Relaxed structures from a DFT study of Ti on Si's site in Si3N4 (P31c)

They can include metastable forms and reference structures, such as a clean host or a free molecule. Learned potentials proposed many of the starting structures, and made any amorphous part.

A periodic cell (N48Si35Ti, charge -4, atomic moments summing to 1.5 μB), relaxed in r2SCAN:
84
Lattice="3.8763 -6.7139 5.6197 -7.7525 0 5.6197 -3.8763 -6.7139 -5.6197" pbc="T T T"
N -3.878 -6.752 -3.971
N -2.66 -8.873 -2.614
N -6.351 -6.764 -2.586
N -2.624 -4.648 -2.585
N -1.613 -11.133 -1.317
N -5.1 -9.319 -1.327
N -8.794 -6.409 -1.28
N -1.033 -6.426 -1.26
N -5.463 -4.559 -1.265
N -1.166 -2.622 -1.265
Si -3.563 -8.487 -1.163
N -3.865 -6.791 -1.191
Si -5.498 -6.23 -1.148
Si -2.582 -5.635 -1.136
Si -1.388 -10.008 0.013
Si -6.243 -9.598 -0.048
Si -8.007 -7.281 -0.019
Si -2.331 -2.891 0.003
N -2.714 -9.013 0.14
Si -0.229 -7.274 0.055
N -6.393 -6.77 0.204
N -2.665 -4.567 0.201
N -1.137 -10.894 1.506
N -5.747 -9.022 1.472
N -8.797 -7.04 1.53
N -0.929 -6.981 1.548
N -5.065 -3.945 1.463
N -1.664 -2.322 1.51
Si 0.32 -11.771 1.641
Si -10.321 -7.867 1.641
Si -5.522 -7.309 1.641
N -4.044 -6.569 1.57
Si -3.665 -4.961 1.592
Si -1.639 -0.591 1.647
Ti -2.68 -8.08 2.037
N -3.803 -11.181 2.541
N -7.769 -4.48 2.502
N 0.015 -4.459 2.515
Si -6.181 -3.789 2.743
Si -4.096 -12.845 2.822
Si -4.95 -9.87 2.792
Si -7.989 -6.178 2.826
Si -0.199 -6.162 2.797
Si 1.596 -3.833 2.806
Si -9.122 -3.456 2.832
Si -1.368 -3.454 2.788
Si -2.207 -10.534 2.856
N -6.418 -11.278 2.998
N -6.377 -6.733 3.041
N 1.454 -6.672 3.038
N -2.66 -4.583 2.988
N -6.557 -2.113 3.054
N -2.007 -9.042 3.707
Si -3.6 -8.473 4.336
N -5.597 -4.41 4.303
Si -6.417 -12.251 4.406
N -1.001 -6.338 4.355
Si -5.497 -6.156 4.419
Si -2.578 -5.585 4.412
N -5.085 -9.383 4.482
N -3.87 -6.696 4.452
Si 2.277 -6.128 4.451
Si -7.448 -1.695 4.458
N -3.943 -2.245 5.217
N 0.026 -8.892 5.343
Si -1.465 -9.835 5.362
N -7.777 -8.969 5.352
Si -0.216 -7.222 5.628
Si -5.252 -3.297 5.585
Si -6.223 -9.631 5.685
N -6.304 -6.747 5.819
N 1.44 -6.705 5.844
N -2.7 -4.567 5.791
N -6.533 -2.142 5.84
N -6.533 -11.33 5.861
N -2.772 -8.807 5.93
N -5.022 -4.082 7.132
N -5.622 -9.024 7.22
N -1.036 -6.987 7.157
Si -2.58 -7.818 7.269
Si -5.499 -7.28 7.257
N -3.878 -6.673 7.297
Si -3.506 -4.97 7.279
N -3.853 -6.707 10.09

A periodic cell (N48Si35Ti, charge -3, atomic moments summing to 0.8 μB), relaxed in r2SCAN:
84
Lattice="3.8763 -6.7139 5.6197 -7.7525 0 5.6197 -3.8763 -6.7139 -5.6197" pbc="T T T"
N -3.886 -6.746 -3.974
N -2.667 -8.878 -2.622
N -6.35 -6.747 -2.587
N -2.628 -4.643 -2.59
N -1.629 -11.134 -1.319
N -5.085 -9.328 -1.326
N -8.798 -6.398 -1.287
N -1.044 -6.426 -1.253
N -1.172 -2.616 -1.272
Si -3.561 -8.481 -1.182
N -3.866 -6.788 -1.186
N -5.462 -4.555 -1.247
Si -5.5 -6.233 -1.14
Si -2.584 -5.626 -1.14
Si -6.236 -9.6 -0.056
Si -1.369 -10.019 -0.001
Si -8.019 -7.276 -0.019
Si -2.337 -2.884 -0.008
N -2.69 -8.991 0.138
Si -0.241 -7.278 0.06
N -6.402 -6.772 0.208
N -2.673 -4.561 0.199
N -1.148 -10.876 1.513
N -5.677 -9.022 1.462
N -8.808 -7.034 1.529
N -5.068 -3.939 1.464
N -1.679 -2.319 1.507
Si 0.314 -11.765 1.641
Si -10.329 -7.864 1.634
N -0.96 -7.024 1.566
N -4.071 -6.554 1.565
Si -3.663 -4.943 1.591
Si -1.645 -0.59 1.644
Si -5.555 -7.296 1.652
Ti -2.785 -8.05 1.919
N -3.812 -11.159 2.544
N -7.773 -4.482 2.502
N 0.003 -4.472 2.497
Si -6.189 -3.788 2.745
Si -4.096 -12.841 2.816
Si -5.072 -9.968 2.808
Si -8.006 -6.176 2.83
Si -0.212 -6.176 2.796
Si 1.582 -3.842 2.794
Si -9.123 -3.452 2.827
Si -1.37 -3.457 2.778
Si -2.201 -10.581 2.882
N -6.436 -11.272 2.991
N 1.444 -6.679 3.034
N -2.667 -4.58 2.986
N -6.563 -2.111 3.04
N -6.397 -6.743 3.051
N -2.07 -9.044 3.603
Si -3.595 -8.472 4.315
N -5.595 -4.412 4.298
Si -6.43 -12.26 4.411
N -3.873 -6.705 4.424
N -1.009 -6.336 4.354
Si -5.507 -6.157 4.42
Si 2.265 -6.134 4.445
Si -2.582 -5.586 4.406
Si -7.452 -1.695 4.447
N -5.076 -9.395 4.455
N -3.938 -2.243 5.234
N -7.771 -8.969 5.337
N 0.015 -8.888 5.317
Si -1.453 -9.846 5.389
Si -0.223 -7.218 5.621
Si -5.255 -3.296 5.581
Si -6.215 -9.626 5.673
N -6.315 -6.745 5.824
N 1.433 -6.705 5.842
N -2.704 -4.568 5.79
N -6.532 -2.134 5.829
N -6.552 -11.321 5.851
N -2.752 -8.795 5.896
N -5.031 -4.085 7.127
N -5.614 -9.026 7.204
N -1.038 -6.978 7.153
Si -2.579 -7.819 7.256
Si -5.505 -7.283 7.256
N -3.882 -6.676 7.285
Si -3.527 -4.979 7.261
N -3.861 -6.706 10.079

A periodic cell (N48Si35Ti, charge -1, atomic moments summing to 0.9 μB), relaxed in r2SCAN:
84
Lattice="3.8763 -6.7139 5.6197 -7.7525 0 5.6197 -3.8763 -6.7139 -5.6197" pbc="T T T"
N -3.885 -6.717 -3.983
N -2.662 -8.845 -2.635
N -6.33 -6.699 -2.597
N -2.632 -4.613 -2.591
N -1.624 -11.128 -1.308
N -5.07 -9.308 -1.307
N -8.794 -6.417 -1.296
N -1.031 -6.402 -1.271
N -1.172 -2.62 -1.278
Si -3.56 -8.437 -1.208
N -3.874 -6.736 -1.177
Si -5.505 -6.169 -1.155
Si -2.569 -5.603 -1.154
N -5.54 -4.45 -1.239
Si -1.356 -9.998 -0.014
Si -6.183 -9.6 -0.012
Si -8.007 -7.278 -0.017
Si -0.166 -7.259 -0.016
Si -5.248 -3.258 -0.006
Si -2.327 -2.89 -0.009
N -2.655 -8.934 0.098
N -6.385 -6.753 0.196
N -2.692 -4.57 0.214
N -1.162 -10.809 1.541
N -5.581 -9.025 1.532
N -8.801 -7.007 1.517
N -0.822 -6.946 1.503
N -5.039 -3.997 1.55
N -1.7 -2.315 1.518
Si 0.305 -11.728 1.644
Si -10.321 -7.835 1.622
Si -5.584 -7.279 1.637
N -4.076 -6.583 1.639
Si -3.613 -4.978 1.643
Si -1.637 -0.581 1.635
Ti -2.554 -7.805 1.709
N -3.875 -11.194 2.505
N -7.76 -4.469 2.498
N 0.022 -4.441 2.525
Si -4.093 -12.877 2.804
Si -5.221 -10.147 2.815
Si -8.003 -6.157 2.814
Si -0.155 -6.133 2.802
Si -6.191 -3.805 2.809
Si 1.599 -3.812 2.807
Si -9.116 -3.443 2.811
Si -1.358 -3.44 2.8
Si -2.293 -10.564 2.855
N -6.502 -11.312 3.021
N -6.389 -6.72 3.044
N 1.474 -6.678 3.027
N -2.635 -4.596 3.015
N -6.55 -2.126 3.056
N -2.605 -8.958 3.251
N -0.999 -6.384 4.328
N -5.564 -4.412 4.326
Si -6.437 -12.302 4.446
N -5.054 -9.339 4.357
N -3.849 -6.73 4.442
Si -5.482 -6.15 4.412
Si 2.273 -6.131 4.449
Si -2.545 -5.595 4.431
Si -3.57 -8.446 4.519
Si -7.451 -1.706 4.461
N -7.749 -8.959 5.295
N -0.015 -8.939 5.284
N -3.892 -2.25 5.3
Si -6.194 -9.608 5.625
Si -0.214 -7.254 5.605
Si -5.234 -3.289 5.608
N -6.542 -11.301 5.841
N -6.258 -6.762 5.797
N 1.429 -6.727 5.828
N -2.659 -4.581 5.823
N -6.512 -2.127 5.83
N -2.661 -8.842 5.911
N -1.017 -7.021 7.146
N -5.025 -4.098 7.139
N -5.573 -9.03 7.158
Si -2.547 -7.833 7.293
Si -5.489 -7.292 7.252
N -3.857 -6.711 7.272
Si -3.55 -5.012 7.251
N -3.862 -6.721 10.089

A periodic cell (N48Si35Ti, charge +1, atomic moments summing to 0.7 μB), relaxed in r2SCAN:
84
Lattice="3.8763 -6.7139 5.6197 -7.7525 0 5.6197 -3.8763 -6.7139 -5.6197" pbc="T T T"
N -3.879 -6.721 -3.965
N -2.657 -8.849 -2.616
N -6.323 -6.69 -2.591
N -2.631 -4.611 -2.587
N -1.645 -11.129 -1.304
N -5.058 -9.322 -1.3
N -8.786 -6.412 -1.287
N -1.029 -6.401 -1.273
N -5.543 -4.43 -1.252
N -1.167 -2.62 -1.279
Si -3.57 -8.451 -1.212
Si -5.515 -6.149 -1.153
Si -2.552 -5.586 -1.154
N -3.869 -6.735 -1.141
Si -1.325 -10.021 -0.018
Si -6.182 -9.6 -0.01
Si -7.996 -7.272 -0.011
Si -0.181 -7.258 -0.025
Si -5.235 -3.256 -0.008
Si -2.318 -2.883 -0.012
N -2.649 -8.934 0.133
N -6.36 -6.744 0.211
N -2.69 -4.568 0.219
N -1.158 -10.816 1.537
N -5.548 -9.024 1.527
N -8.79 -7.009 1.523
N -0.914 -6.954 1.504
N -5.046 -4.016 1.543
N -1.7 -2.316 1.522
Si 0.315 -11.722 1.648
Si -10.302 -7.842 1.63
Si -5.582 -7.291 1.647
Si -1.643 -0.588 1.64
Ti -2.575 -7.843 1.657
N -4.013 -6.597 1.661
Si -3.599 -4.932 1.652
N -3.876 -11.199 2.501
N -7.759 -4.469 2.494
N 0.014 -4.456 2.506
Si -4.095 -12.882 2.808
Si -2.294 -10.59 2.837
Si -5.224 -10.159 2.811
Si -7.997 -6.15 2.808
Si -0.176 -6.139 2.813
Si -6.195 -3.805 2.809
Si 1.591 -3.822 2.8
Si -9.111 -3.441 2.811
Si -1.352 -3.44 2.796
N -6.506 -11.315 3.023
N -6.368 -6.704 3.042
N 1.453 -6.69 3.025
N -2.632 -4.594 3.025
N -6.552 -2.124 3.044
N -2.64 -8.938 3.165
N -5.054 -9.341 4.347
N -1.009 -6.394 4.332
N -5.562 -4.399 4.328
Si -6.426 -12.3 4.449
N -3.863 -6.723 4.435
Si -5.507 -6.126 4.432
Si 2.254 -6.134 4.45
Si -2.536 -5.584 4.444
Si -3.582 -8.451 4.504
Si -7.447 -1.716 4.46
N -7.751 -8.953 5.301
N -0.008 -8.94 5.283
N -3.88 -2.242 5.307
Si -6.189 -9.608 5.624
Si -0.216 -7.258 5.611
Si -5.227 -3.279 5.61
N -6.552 -11.297 5.838
N -6.285 -6.75 5.815
N 1.429 -6.732 5.833
N -2.661 -4.579 5.831
N -6.507 -2.12 5.834
N -2.645 -8.829 5.874
N -1.017 -7.022 7.149
N -5.029 -4.096 7.139
N -5.57 -9.033 7.153
Si -2.539 -7.838 7.282
Si -5.503 -7.305 7.256
N -3.865 -6.712 7.262
Si -3.557 -4.999 7.255
N -3.868 -6.719 10.086

A periodic cell (N96Si71Ti), relaxed in r2SCAN:
168
Lattice="0 13.4278 0 11.6288 6.7139 0 -3.8763 6.7139 -11.2395" pbc="T T T"
N -2.777 8.886 -11.054
N 1.252 11.316 -11.023
N 5.302 13.386 -11.044
N -2.434 13.495 -10.994
N 1.211 15.563 -11.028
N -2.623 18.016 -11.028
N 5.07 18.071 -11.012
N 1.426 20.12 -11.024
N 5.078 22.276 -11.025
N 2.719 9.34 -9.706
N -1.684 11.124 -9.715
N 2.853 13.12 -9.713
N -1.15 16.054 -9.716
N 2.189 17.826 -9.712
N -1.029 19.84 -9.712
N 6.73 19.839 -9.711
N 6.066 24.535 -9.715
Si 1.32 12.306 -9.599
Si 6.123 12.843 -9.609
Si -1.623 12.867 -9.598
N 0.009 13.431 -9.593
N 7.76 13.41 -9.606
Si 0.318 15.132 -9.601
Si 8.066 15.107 -9.567
N 6.597 15.978 -9.574
Si -2.554 19.009 -9.606
Si 5.187 19.032 -9.589
Si 2.247 19.563 -9.597
N 3.87 20.156 -9.577
Si 4.188 21.849 -9.596
N 0.007 8.951 -8.752
N 7.755 22.377 -8.751
N 3.869 15.662 -8.728
Si -0.22 7.263 -8.432
Si 1.575 9.604 -8.433
Si -1.34 9.989 -8.44
Si 3.657 13.971 -8.431
Si -2.301 16.314 -8.445
Si 5.431 16.312 -8.376
Si 2.522 16.702 -8.43
Si 7.535 20.692 -8.432
Si 6.405 23.413 -8.435
N -2.597 8.811 -8.218
N 1.206 11.29 -8.215
N -2.454 13.445 -8.212
N 5.301 13.442 -8.218
N 1.245 15.543 -8.215
N -2.663 18.001 -8.219
N 5.083 18.009 -8.204
N 1.42 20.159 -8.211
N 5.125 22.257 -8.214
N -1.021 7.012 -6.898
N 2.185 9.025 -6.902
N -1.162 10.804 -6.908
N 6.594 10.805 -6.903
N 2.847 13.723 -6.901
N -1.686 15.736 -6.918
N 2.713 17.524 -6.899
N 6.723 20.442 -6.907
Si 2.245 7.29 -6.787
Si 0.31 11.723 -6.791
Si 8.065 11.724 -6.799
N -0.001 13.425 -6.787
N 7.751 13.426 -6.796
Si -1.631 14.004 -6.793
Si 6.116 13.997 -6.783
Si 1.318 14.545 -6.795
Si 9.077 14.538 -6.79
N 6.022 15.727 -6.846
Si 4.186 18.441 -6.783
N 3.875 20.141 -6.78
Si 5.193 21.262 -6.791
N 3.875 11.183 -5.938
N 0.005 17.901 -5.946
N 7.743 17.886 -5.934
Si -1.348 16.87 -5.654
Si -0.218 6.157 -5.622
Si 2.524 10.151 -5.627
Si 5.448 10.532 -5.627
Si 3.651 12.869 -5.62
Si 6.388 16.859 -5.601
Si 1.573 17.246 -5.622
Si 9.32 17.235 -5.634
Si 7.523 19.577 -5.633
N 1.422 6.69 -5.401
N 5.085 8.845 -5.406
N 1.245 11.311 -5.409
N 9.001 11.312 -5.417
N 5.296 13.387 -5.401
N 8.955 15.55 -5.409
N 1.212 15.558 -5.412
N 5.109 18.018 -5.397
N 9.168 20.103 -5.419
N -1.023 6.396 -4.086
N 2.718 9.326 -4.1
N 6.062 11.101 -4.091
N 2.844 13.117 -4.087
N -1.17 16.032 -4.143
N 6.596 16.041 -4.075
N 2.181 17.824 -4.086
N 9.956 17.799 -4.114
N 6.707 19.824 -4.11
Si 2.243 6.131 -3.975
N 3.871 6.708 -3.975
Si 4.187 8.408 -3.985
Si 1.311 12.301 -3.984
Si 9.073 12.293 -3.984
Si 6.12 12.835 -3.977
N -0.015 13.418 -3.981
N 7.753 13.415 -3.979
Si 0.302 15.121 -3.997
Si 8.064 15.119 -3.981
Si 5.183 19.012 -3.982
Si 9.989 19.528 -4.005
N 7.731 8.916 -3.168
N 0.007 8.945 -3.137
N 3.878 15.66 -3.133
Si 9.3 9.57 -2.887
Si 7.517 7.228 -2.829
Si -0.217 7.262 -2.814
Si 1.577 9.599 -2.825
Si 6.398 9.967 -2.824
Si 3.649 13.977 -2.811
Si 5.448 16.313 -2.807
Si 2.524 16.688 -2.819
Si 10.282 16.688 -2.825
N 1.427 6.735 -2.587
N 5.113 8.82 -2.597
N 1.212 11.283 -2.603
N 8.962 11.265 -2.602
N 5.292 13.441 -2.594
N 1.237 15.533 -2.611
N 8.998 15.539 -2.602
N 5.092 18.001 -2.596
N 9.127 20.046 -2.621
N 9.934 8.894 -1.445
N 2.749 4.064 -1.281
N 6.722 7.012 -1.284
N 2.203 9.037 -1.294
N 6.594 10.792 -1.292
N 2.84 13.751 -1.269
N 10.603 13.762 -1.28
N 6.056 15.739 -1.274
N 10.474 17.505 -1.287
Si 4.203 5.008 -1.173
N 3.88 6.707 -1.165
Si 9.983 7.199 -1.234
Si 2.259 7.307 -1.169
Si 5.194 7.832 -1.173
Si 0.323 11.701 -1.175
Si 8.055 11.726 -1.184
N 0 13.393 -1.183
N 7.748 13.432 -1.188
Si 6.119 14.006 -1.174
Si 1.288 14.546 -1.183
Si 9.063 14.555 -1.175
N 0.107 4.6 -0.395
N 3.883 11.196 -0.321
N 7.751 17.895 -0.32
Si 1.592 3.848 -0.015
Si 7.53 6.154 -0.008
Ti 10.337 10.095 -0.045
Si 2.538 10.154 -0.012
Si 5.452 10.537 -0.008
Si 3.657 12.882 -0.003
Si 11.436 12.947 -0.002
Si 6.401 16.864 -0.001
Si 9.325 17.247 -0.008

A periodic cell (N96Si71Ti, charge -2, atomic moments summing to 1.5 μB), relaxed in r2SCAN:
168
Lattice="0 13.4278 0 11.6288 6.7139 0 -3.8763 6.7139 -11.2395" pbc="T T T"
Si 2.526 23.582 -11.235
N -2.751 8.887 -11.046
N 1.256 11.322 -11.017
N 5.302 13.388 -11.043
N -2.439 13.543 -10.967
N 1.208 15.565 -11.023
N -2.616 18.006 -11.031
N 5.067 18.081 -11.009
N 1.427 20.119 -11.023
N 5.07 22.281 -11.026
N 2.727 9.348 -9.702
N -1.657 11.127 -9.718
N 2.854 13.13 -9.71
N -1.147 16.061 -9.717
N 2.168 17.828 -9.7
N -1.02 19.832 -9.713
N 6.727 19.842 -9.705
N 6.063 24.541 -9.713
Si 1.324 12.314 -9.596
Si -1.629 12.867 -9.601
Si 6.125 12.862 -9.609
N 0.009 13.435 -9.585
N 7.766 13.398 -9.608
Si 0.318 15.135 -9.597
Si 8.027 15.118 -9.569
Si -2.554 19.012 -9.615
Si 5.189 18.996 -9.626
Si 2.254 19.565 -9.597
N 3.87 20.157 -9.568
Si 4.19 21.84 -9.595
N 6.615 15.946 -9.39
N 0.021 8.955 -8.758
N 3.857 15.67 -8.702
N 7.749 22.378 -8.749
Si -1.338 9.985 -8.452
Si -2.309 16.316 -8.454
Si -0.227 7.271 -8.432
Si 1.581 9.611 -8.434
Si 3.66 13.981 -8.424
Si 2.518 16.709 -8.419
Si 7.527 20.686 -8.438
Si 6.4 23.416 -8.437
Si 5.427 16.33 -8.341
N -2.561 8.787 -8.231
N 1.212 11.298 -8.21
N -2.458 13.444 -8.207
N 5.288 13.423 -8.202
N 1.235 15.549 -8.204
N -2.667 18.001 -8.226
N 5.065 18.027 -8.187
N 1.417 20.163 -8.212
N 5.12 22.264 -8.21
N -1.022 7.016 -6.891
N 2.179 9.03 -6.898
N -1.16 10.803 -6.912
N 6.59 10.81 -6.903
N 2.836 13.724 -6.896
N -1.691 15.741 -6.929
N 2.703 17.536 -6.886
N 6.722 20.448 -6.901
Si 2.237 7.294 -6.788
Si 0.307 11.728 -6.79
Si 8.059 11.739 -6.811
N -0.007 13.429 -6.781
N 7.743 13.44 -6.803
Si -1.639 14.007 -6.792
Si 6.104 14.012 -6.78
Si 9.075 14.547 -6.8
Si 1.312 14.552 -6.784
N 5.95 15.73 -6.771
Si 4.178 18.452 -6.78
N 3.867 20.154 -6.767
Si 5.191 21.265 -6.791
N 0.007 17.913 -5.957
N 3.867 11.186 -5.937
N 7.736 17.887 -5.926
Si -1.35 16.885 -5.675
Si -0.218 6.164 -5.616
Si 2.519 10.155 -5.625
Si 5.444 10.54 -5.624
Si 3.647 12.873 -5.619
Si 6.372 16.867 -5.576
Si 1.566 17.247 -5.615
Si 9.318 17.234 -5.641
Si 7.516 19.579 -5.627
N 1.422 6.698 -5.393
N 5.08 8.852 -5.408
N 1.242 11.317 -5.405
N 9.003 11.333 -5.438
N 5.293 13.378 -5.398
N 1.206 15.56 -5.398
N 8.95 15.552 -5.411
N 5.097 18.032 -5.386
N 9.164 20.102 -5.416
N -1.179 16.052 -4.181
N -1.027 6.4 -4.083
N 2.715 9.329 -4.101
N 6.053 11.11 -4.09
N 2.836 13.119 -4.088
N 6.6 16.056 -4.051
N 2.174 17.825 -4.08
N 9.966 17.791 -4.124
N 6.698 19.831 -4.107
Si 2.238 6.133 -3.964
N 3.865 6.713 -3.966
Si 4.187 8.412 -3.983
Si 1.299 12.31 -3.978
Si 9.063 12.294 -3.987
Si 6.117 12.841 -3.973
N -0.028 13.423 -3.976
N 7.747 13.424 -3.992
Si 0.276 15.134 -3.978
Si 8.062 15.123 -3.98
Si 5.181 19.022 -3.975
Si 9.975 19.522 -3.992
N 7.703 8.911 -3.227
N 0.008 8.942 -3.138
N 3.882 15.661 -3.142
Si 9.278 9.567 -2.914
Si 7.53 7.229 -2.827
Si -0.22 7.258 -2.801
Si 1.576 9.596 -2.824
Si 6.4 9.968 -2.826
Si 3.644 13.98 -2.81
Si 5.446 16.32 -2.794
Si 2.527 16.688 -2.811
Si 10.283 16.685 -2.825
N 1.43 6.746 -2.579
N 5.101 8.827 -2.592
N 1.208 11.279 -2.607
N 8.922 11.259 -2.637
N 5.288 13.447 -2.591
N 1.247 15.528 -2.61
N 9 15.538 -2.603
N 5.101 18.011 -2.588
N 9.101 19.974 -2.606
N 9.924 8.835 -1.586
N 2.781 4.042 -1.277
N 6.721 7.021 -1.284
N 2.21 9.038 -1.299
N 6.597 10.785 -1.297
N 2.84 13.751 -1.273
N 10.606 13.785 -1.272
N 6.047 15.738 -1.264
N 10.477 17.494 -1.285
Si 4.203 5.008 -1.167
N 3.88 6.709 -1.159
Si 9.991 7.23 -1.24
Si 2.253 7.307 -1.151
Si 5.193 7.836 -1.171
Si 0.323 11.699 -1.173
Si 8.098 11.698 -1.151
N 0.008 13.377 -1.182
N 7.748 13.428 -1.202
Si 6.13 13.999 -1.172
Si 1.278 14.55 -1.168
Si 9.059 14.547 -1.171
N 0.188 4.659 -0.469
N 3.89 11.196 -0.327
N 7.749 17.9 -0.319
Si 1.582 3.86 -0.022
Si 7.537 6.165 -0.008
Ti 10.496 9.948 -0.04
Si 2.547 10.155 -0.017
Si 5.465 10.538 -0.011
Si 3.659 12.883 -0.009
Si 11.432 12.919 -0.003
Si 9.323 17.252 -0.005

A periodic cell (N96Si71Ti, charge -1, atomic moments summing to 0.9 μB), relaxed in r2SCAN:
168
Lattice="0 13.4278 0 11.6288 6.7139 0 -3.8763 6.7139 -11.2395" pbc="T T T"
N -2.779 8.882 -11.052
N 1.254 11.31 -11.023
N 5.309 13.368 -11.046
N -2.433 13.513 -10.982
N 1.211 15.557 -11.027
N -2.618 17.999 -11.028
N 5.06 18.105 -11.005
N 1.423 20.115 -11.024
N 5.072 22.271 -11.025
N 2.719 9.338 -9.706
N -1.672 11.113 -9.719
N 2.857 13.114 -9.713
N -1.145 16.047 -9.714
N 2.179 17.822 -9.707
N -1.025 19.829 -9.713
N 6.733 19.839 -9.708
N 6.067 24.528 -9.713
Si 1.325 12.301 -9.601
Si 6.129 12.842 -9.609
Si -1.623 12.856 -9.602
N 0.011 13.422 -9.59
N 7.77 13.395 -9.603
Si 0.321 15.123 -9.6
Si 8.048 15.106 -9.563
Si -2.551 18.997 -9.609
Si 5.189 19.02 -9.6
Si 2.25 19.559 -9.599
N 3.867 20.156 -9.565
Si 4.186 21.842 -9.594
N 6.58 15.917 -9.529
N 0.009 8.944 -8.756
N 3.858 15.658 -8.718
N 7.755 22.371 -8.746
Si -0.224 7.257 -8.431
Si 1.575 9.599 -8.434
Si -1.34 9.981 -8.443
Si 3.658 13.968 -8.429
Si -2.301 16.307 -8.445
Si 5.43 16.304 -8.382
Si 2.517 16.697 -8.426
Si 7.536 20.683 -8.434
Si 6.405 23.406 -8.434
N -2.591 8.8 -8.219
N 1.21 11.286 -8.215
N -2.451 13.435 -8.211
N 5.294 13.424 -8.212
N 1.238 15.536 -8.209
N -2.662 17.993 -8.218
N 5.083 18.005 -8.198
N 1.417 20.153 -8.213
N 5.123 22.255 -8.211
N -1.024 7.007 -6.895
N 2.183 9.018 -6.902
N -1.159 10.796 -6.908
N 6.594 10.8 -6.901
N 2.843 13.715 -6.899
N -1.686 15.729 -6.919
N 2.709 17.522 -6.895
N 6.724 20.436 -6.906
Si 2.242 7.282 -6.789
Si 0.312 11.717 -6.792
Si 8.066 11.72 -6.799
N -0.002 13.418 -6.783
N 7.749 13.421 -6.796
Si -1.633 13.996 -6.793
Si 6.113 13.995 -6.785
Si 1.316 14.54 -6.789
Si 9.074 14.534 -6.792
N 6.006 15.723 -6.831
Si 4.185 18.435 -6.787
N 3.873 20.138 -6.775
Si 5.194 21.254 -6.793
N 3.873 11.177 -5.936
N 0.004 17.898 -5.948
N 7.743 17.879 -5.934
Si -1.349 16.865 -5.655
Si -0.219 6.152 -5.618
Si 2.524 10.143 -5.627
Si 5.448 10.527 -5.624
Si 3.65 12.863 -5.62
Si 6.384 16.853 -5.596
Si 1.569 17.238 -5.622
Si 9.32 17.224 -5.639
Si 7.52 19.569 -5.633
N 1.422 6.685 -5.398
N 5.085 8.838 -5.409
N 1.246 11.304 -5.408
N 9.005 11.313 -5.42
N 5.296 13.378 -5.402
N 1.21 15.55 -5.403
N 8.954 15.542 -5.41
N 5.105 18.012 -5.397
N 9.167 20.093 -5.42
N -1.026 6.39 -4.084
N 2.719 9.317 -4.102
N 6.058 11.099 -4.091
N 2.839 13.109 -4.089
N -1.175 16.032 -4.149
N 6.596 16.036 -4.07
N 2.179 17.815 -4.086
N 9.966 17.785 -4.123
N 6.702 19.819 -4.111
Si 2.241 6.122 -3.971
N 3.869 6.7 -3.974
Si 4.191 8.4 -3.985
Si 1.306 12.294 -3.98
Si 9.068 12.284 -3.978
Si 6.117 12.832 -3.974
N -0.019 13.411 -3.979
N 7.749 13.41 -3.985
Si 0.29 15.118 -3.986
Si 8.063 15.112 -3.981
Si 5.183 19.006 -3.985
Si 9.985 19.514 -4.005
N 7.72 8.907 -3.191
N 0.009 8.935 -3.14
N 3.88 15.65 -3.142
Si 9.296 9.549 -2.871
Si 7.524 7.221 -2.832
Si -0.218 7.252 -2.808
Si 1.579 9.587 -2.826
Si 6.4 9.96 -2.825
Si 3.644 13.97 -2.812
Si 5.446 16.309 -2.807
Si 2.528 16.679 -2.818
Si 10.284 16.678 -2.828
N 1.429 6.733 -2.584
N 5.109 8.813 -2.595
N 8.946 11.249 -2.614
N 1.212 11.27 -2.604
N 5.287 13.438 -2.592
N 1.244 15.523 -2.61
N 8.998 15.534 -2.604
N 5.095 17.999 -2.596
N 9.112 19.993 -2.621
N 9.941 8.837 -1.497
N 2.765 4.042 -1.281
N 6.723 7.005 -1.288
N 2.21 9.029 -1.298
N 6.596 10.783 -1.295
N 2.836 13.746 -1.271
N 10.604 13.777 -1.276
N 6.048 15.733 -1.274
N 10.476 17.487 -1.287
Si 4.203 4.998 -1.173
N 3.882 6.699 -1.166
Si 9.983 7.189 -1.25
Si 2.259 7.3 -1.163
Si 5.196 7.825 -1.171
Si 0.325 11.685 -1.172
Si 8.076 11.708 -1.165
N 0.004 13.369 -1.177
N 7.744 13.427 -1.199
Si 6.122 13.997 -1.173
Si 1.277 14.538 -1.176
Si 9.056 14.546 -1.174
N 0.166 4.646 -0.46
N 3.886 11.188 -0.323
N 7.751 17.889 -0.321
Ti 10.406 10.084 -0.057
Si 1.587 3.848 -0.022
Si 7.536 6.15 -0.01
Si 2.545 10.144 -0.012
Si 5.46 10.531 -0.01
Si 3.656 12.875 -0.008
Si 11.438 12.939 -0.004
Si 6.402 16.858 -0.002
Si 9.325 17.241 -0.005
